NbZr2TiO8 (C2/m)

This crystal was derived from HfZr2TiO8 (C2/m; itself made from TiO2 by substitution) by replacing Hf by Nb.

How was it computed?
The geometry is from PBEsol (Quantum ESPRESSO, 50 Ry cutoff) under symmetry constraints. Single-point runs followed with r2SCAN (VASP). Values from the machine-learned potential MACE-MPA-0 follow a separate relaxation.

Computing times, on virtual CPUs of a shared server
Method | k-points | One run
PBEsol (Quantum ESPRESSO) | 6×6×7 | 4.3 min on 16 CPUs
r2SCAN (VASP) | 6×6×7 | not given
MACE-MPA-0 | n/a | under 1 s on 1 CPU
One run is the wall time to compute the 12-atom cell from scratch, at fixed geometry with those k-points, plus any analysis of its bands, orbitals and charges, which differs between methods.

The density of states is a broadened average over interpolated bands, and can be 20% or more from the value at the Fermi level itself. The orbitals' densities at the program's own Fermi level add up to more than the PBEsol density of states. Two such values in three are over 10% too low, and some by half. PBEsol often misses the gap of magnetic compounds like this one. The spins were started parallel, and another order may lie lower.

What does the calculation predict?
Property | PBEsol | MACE-MPA-0 | r2SCAN
Formation energy (eV/atom) | −3.135 | −3.161 | n/a
Spin moment per atom (μB) | 0.06 | n/a | 0.08
Volume per atom (Å³) | 11.91 | 12.44 | n/a
Bulk modulus (GPa) | n/a | 191 | n/a
Density of states within 0.4 eV of E_F (states/eV per atom) | 0.34 | n/a | 0.27

It has no band gap in PBEsol, and the states at the Fermi level are mainly Ti d and Nb d.

What is known of its stability?
At 0 K, MACE-MPA-0 finds it unstable, with imaginary vibration at the zone centre (down to 94i cm⁻¹).

Where are the atoms?
{"space_group": "C2/m (No. 12)", "abc_angstrom": [9.564, 6.252, 4.779], "angles": [90, 90.57, 90], "sites": [["O", "8j", 0.0944, 0.2505, 0.3103], ["O", "4i", 0.3513, 0, 0.2019], ["O", "4i", 0.1487, 0, 0.7955], ["Ti", "2c", 0, 0, 0.5], ["Zr", "4e", 0.25, 0.25, 0], ["Nb", "2d", 0, 0.5, 0.5]]}